Relaxed structures: Fe2Ni

In Fe2Ni, every Ni atom was replaced by Mn or Co. Each began in the structure of Fe2Ni, and the atoms and the lattice relaxed within its symmetry.

Fe2Mn (Immm), spin-polarized, not the ground state, relaxed in r2SCAN (doubtful):
{"group": "Immm", "cell": {"a": 2.575, "b": 3.901, "c": 7.75}, "sites": [["Fe", "4i", 0, 0, 0.3339], ["Mn", "2a", 0, 0, 0]]}

Fe2Co (I4/mmm), spin-polarized, relaxed in PBEsol:
{"group": "I4/mmm", "cell": {"a": 2.797, "c": 8.472}, "sites": [["Co", "2a", 0, 0, 0], ["Fe", "4e", 0, 0, 0.3345]]}
